Sc6OsRu3Au2 (I4mm)

Sc6OsRu3Au2 was derived from Sc3Ru2Au (P4/mmm) by replacing 25% of the Ru by Os in an ordered pattern.

Method
Structure relaxed by r2SCAN in a DFT program. Relaxed separately: PBEsol and the machine-learned potential PET-OMAD-S.

Computing times, on virtual CPUs of a shared AMD EPYC server
Method | k-points | One run
r2SCAN | 6×6×6 | 1.8 min on 1 CPU
PBEsol | 6×6×6 | 79 s on 1 CPU
r2SCAN+SOC | 6×6×6 | 2.8 min on 2 CPUs
PET-OMAD-S | n/a | under 1 s on 1 CPU
One run is the wall time to compute the 12-atom cell from scratch, at fixed geometry with those k-points, plus any analysis of its bands, orbitals and charges, which differs between methods.

The density of states is a broadened average over interpolated bands, and can be 20% or more from the value at the Fermi level itself.

Properties
Formation energy (eV/atom): r2SCAN gives −0.741, PBEsol gives −0.659, PET-OMAD-S gives −0.658
Volume per atom (Å³): r2SCAN gives 17.23, PBEsol gives 16.79, PET-OMAD-S gives 16.79
Bulk modulus (GPa): PBEsol gives 147, PET-OMAD-S gives 133
Density of states within 0.4 eV of E_F (states/eV per atom): r2SCAN gives 0.40, PBEsol gives 0.43
Shear modulus (GPa): PBEsol gives 66, PET-OMAD-S gives 56
Debye temperature from elasticity (K): PBEsol gives 341, PET-OMAD-S gives 315

It has no band gap in r2SCAN.

Stability
At 0 K, r2SCAN finds no imaginary vibration at the zone centre.

Structure
data_Sc6OsRu3Au2
_symmetry_space_group_name_H-M 'I4mm'
_symmetry_Int_Tables_number 107
_cell_length_a 4.624
_cell_length_b 4.624
_cell_length_c 19.342
_cell_angle_alpha 90
_cell_angle_beta 90
_cell_angle_gamma 90
loop_
_atom_site_label
_atom_site_fract_x
_atom_site_fract_y
_atom_site_fract_z
Sc1 0 0.5 0.0001
Sc2 0 0.5 0.1586
Sc3 0 0.5 0.3416
Os1 0 0 0.0828
Ru1 0 0 0.5832
Ru2 0 0 0.4163
Ru3 0 0 0.9162
Au1 0 0 0.2504
Au2 0 0 0.7504